Relaxed structures: TaSe2

In TaSe2, every Ta atom was replaced by V or Nb. Each began in the structure of TaSe2, and the atoms and the lattice relaxed within its symmetry.

TaSe2 (R-3m), relaxed in rVV10 (our DFT code):
{"group": "R-3m", "cell": {"a": 3.525, "c": 19.434}, "sites": [["Se", "6c", 0, 0, 0.2474], ["Ta", "3a", 0, 0, 0]]}

TaSe2 (R-3m), relaxed in r2SCAN+D3(BJ) (VASP):
{"group": "R-3m", "cell": {"a": 3.484, "c": 19.272}, "sites": [["Se", "6c", 0, 0, 0.2485], ["Ta", "3a", 0, 0, 0]]}

TaSe2 (R-3m), relaxed in optB88-vdW (CP2K):
{"group": "R-3m", "cell": {"a": 3.518, "c": 19.593}, "sites": [["Se", "6c", 0, 0, 0.249], ["Ta", "3a", 0, 0, 0]]}

VSe2 (R-3m), spin-polarized, relaxed in rVV10 (our DFT code):
{"group": "R-3m", "cell": {"a": 3.399, "c": 19.029}, "sites": [["Se", "6c", 0, 0, 0.2504], ["V", "3a", 0, 0, 0]]}

NbSe2 (R-3m), relaxed in rVV10 (our DFT code):
{"group": "R-3m", "cell": {"a": 3.512, "c": 19.509}, "sites": [["Nb", "3a", 0, 0, 0], ["Se", "6c", 0, 0, 0.2467]]}

NbSe2 (R-3m), relaxed in LDA (GPAW):
{"group": "R-3m", "cell": {"a": 3.38, "c": 18.882}, "sites": [["Nb", "3a", 0, 0, 0], ["Se", "6c", 0, 0, 0.2449]]}

NbSe2 (R-3m), relaxed in HSE06+D3(BJ) (our DFT code):
{"group": "R-3m", "cell": {"a": 3.374, "c": 18.633}, "sites": [["Nb", "3a", 0, 0, 0], ["Se", "6c", 0, 0, 0.2434]]}

VSe2 (R-3m), held on the lattice of TaSe2, spin-polarized, relaxed in rVV10 (our DFT code):
{"group": "R-3m", "cell": {"a": 3.525, "c": 19.434}, "sites": [["Se", "6c", 0, 0, 0.2544], ["V", "3a", 0, 0, 0]]}

VSe2 (R-3m), held on the lattice of TaSe2, spin-polarized, relaxed in r2SCAN+D3(BJ) (VASP):
{"group": "R-3m", "cell": {"a": 3.484, "c": 19.273}, "sites": [["Se", "6c", 0, 0, 0.255], ["V", "3a", 0, 0, 0]]}

VSe2 (R-3m), held on the lattice of TaSe2, spin-polarized, relaxed in HSE06+D3(BJ) (our DFT code):
{"group": "R-3m", "cell": {"a": 3.404, "c": 18.539}, "sites": [["Se", "6c", 0, 0, 0.2519], ["V", "3a", 0, 0, 0]]}
